Relaxed structures: La2PtPdP2

In La2PtPdP2, a fraction x of the P atoms was replaced by As. Every composition used one cell of 12 atoms with 4 of these sites, and the atoms and the lattice relaxed.

La2PtPdP2 (Amm2), relaxed in r2SCAN (VASP):
{"group": "Amm2", "cell": {"a": 8.136, "b": 4.246, "c": 7.346}, "sites": [["La", "4c", 0.2495, 0, 0], ["P", "2a", 0, 0, 0.333], ["P", "2b", 0.5, 0, 0.667], ["Pd", "2a", 0, 0, 0.6667], ["Pt", "2b", 0.5, 0, 0.3332]]}

La2PtPdP2 (Amm2), relaxed in PBEsol (VASP):
{"group": "Amm2", "cell": {"a": 8.035, "b": 4.205, "c": 7.273}, "sites": [["La", "4c", 0.2493, 0, 0], ["P", "2a", 0, 0, 0.333], ["P", "2b", 0.5, 0, 0.667], ["Pd", "2a", 0, 0, 0.6667], ["Pt", "2b", 0.5, 0, 0.3333]]}

La4Pt2Pd2AsP3 (Imm2), relaxed in PBEsol (VASP):
{"group": "Imm2", "cell": {"a": 4.241, "b": 16.021, "c": 7.356}, "sites": [["As", "2b", 0, 0.5, 0.6647], ["La", "4d", 0, 0.1269, 0.9974], ["La", "4d", 0, 0.3739, 0.002], ["P", "2a", 0, 0, 0.6699], ["P", "4d", 0, 0.2498, 0.3328], ["Pd", "4d", 0, 0.2508, 0.6662], ["Pt", "2a", 0, 0, 0.3467], ["Pt", "2b", 0, 0.5, 0.3219]]}

La2PtPdAsP (Cm), relaxed in PBEsol (VASP):
{"group": "Cm", "cell": {"a": 17.639, "b": 4.271, "c": 7.421, "beta": 114.86}, "sites": [["As", "2a", 0.0004, 0, 0.335], ["As", "2a", 0.2486, 0.5, 0.4135], ["La", "2a", 0.1239, 0, 0.1183], ["La", "2a", 0.1255, 0.5, 0.6309], ["La", "2a", 0.3752, 0.5, 0.8746], ["La", "2a", 0.3753, 0, 0.3759], ["P", "2a", 0.2496, 0, 0.9197], ["P", "2a", 0.4998, 0, 0.8304], ["Pd", "2a", 0.0009, 0.5, 0.1559], ["Pd", "2a", 0.4991, 0.5, 0.6749], ["Pt", "2a", 0.25, 0, 0.5973], ["Pt", "2a", 0.2516, 0.5, 0.0737]]}

La4Pt2Pd2As3P (Imm2), relaxed in PBEsol (VASP):
{"group": "Imm2", "cell": {"a": 4.317, "b": 15.944, "c": 7.484}, "sites": [["As", "2b", 0, 0.5, 0.6651], ["As", "4d", 0, 0.2491, 0.3331], ["La", "4d", 0, 0.1243, 0.9965], ["La", "4d", 0, 0.3765, 0.0029], ["P", "2a", 0, 0, 0.6689], ["Pd", "2a", 0, 0, 0.3446], ["Pd", "2b", 0, 0.5, 0.3235], ["Pt", "4d", 0, 0.251, 0.6664]]}

La2PtPdAs2 (P-6m2), relaxed in r2SCAN (VASP):
{"group": "P-6m2", "cell": {"a": 4.388, "c": 8.094}, "sites": [["As", "1d", "1/3", "2/3", 0.5], ["As", "1e", "2/3", "1/3", 0], ["La", "2g", 0, 0, 0.2499], ["Pd", "1c", "1/3", "2/3", 0], ["Pt", "1f", "2/3", "1/3", 0.5]]}

La2PtPdAs2 (started in P-6m2), relaxed in PBEsol (VASP):
{"group": "Amm2", "cell": {"a": 7.968, "b": 4.352, "c": 7.533}, "sites": [["As", "2a", 0, 0, 0.3334], ["As", "2b", 0.5, 0, 0.6666], ["La", "4c", 0.2498, 0, 0], ["Pd", "2a", 0, 0, 0.6668], ["Pt", "2b", 0.5, 0, 0.3332]]}
